Monoclinic Fe3Co4Pd from first principles

The starting structure is that of Co (P6_3/mmc), with 3/8 of the Co replaced by Fe and 1/8 of the Co replaced by Pd in one ordered arrangement.

How was it computed?
VASP relaxed the cell in PBEsol, with PBE PAW potentials (Fe, Co, Pd), a 450 eV cutoff, Gaussian smearing of 0.1 eV. That geometry also served for r2SCAN (VASP) and LDA (GPAW). A copy was also relaxed with the machine-learned potential PET-OMat-S.

Computing times, on virtual CPUs of a shared Intel Xeon server
Method | k-points | One run
PBEsol (VASP) | 7×15×7 | not given
LDA (GPAW) | 7×15×7 | 25 min on 8 CPUs
r2SCAN (VASP) | 7×15×7 | not given
PET-OMat-S | n/a | under 1 s on 1 CPU
One run is the wall time to compute the 8-atom cell from scratch, at fixed geometry with those k-points, plus any analysis of its bands, orbitals and charges, which differs between methods.

The density of states is a broadened average over interpolated bands, and can be 20% or more from the value at the Fermi level itself. The spins were started parallel, and another order may lie lower. The k-mesh alone can make changes of about 3% in the density of states, so its trend here is hardly resolved.

Where are the atoms?
The crystal is monoclinic (Pm). Its primitive cell in fractional coordinates:
a, b, c = 5.672, 2.775, 5.788 Å; α, β, γ = 90°, 89.7°, 90°
Fe 0.7553 0.5 0.506
Fe 0.9959 0 0.751
Fe 0.2461 0.5 0.4869
Co 0.5247 0 0.2714
Co 0.5047 0 0.7265
Co 0.735 0.5 0.9917
Co 0.9776 0 0.2576
Pd 0.2607 0.5 0.0089

What is known of its stability?
At 0 K, PET-OMat-S finds no imaginary vibration in a supercell of 16 atoms. In PBEsol it is unstable against its elements.

What does the calculation predict?
Formation energy (eV/atom): PBEsol gives 0.057, PET-OMat-S gives 0.029
Spin moment per atom (μB): PBEsol gives 1.87, r2SCAN gives 1.99, LDA gives 1.85
Volume per atom (Å³): PBEsol gives 11.39, PET-OMat-S gives 11.93
Bulk modulus (GPa): PET-OMat-S gives 180
Density of states at E_F (states/eV per atom): PBEsol gives 0.87, r2SCAN gives 0.70, LDA gives 0.95

It has no band gap in PBEsol, and the states at the Fermi level are mainly Co d and Fe d.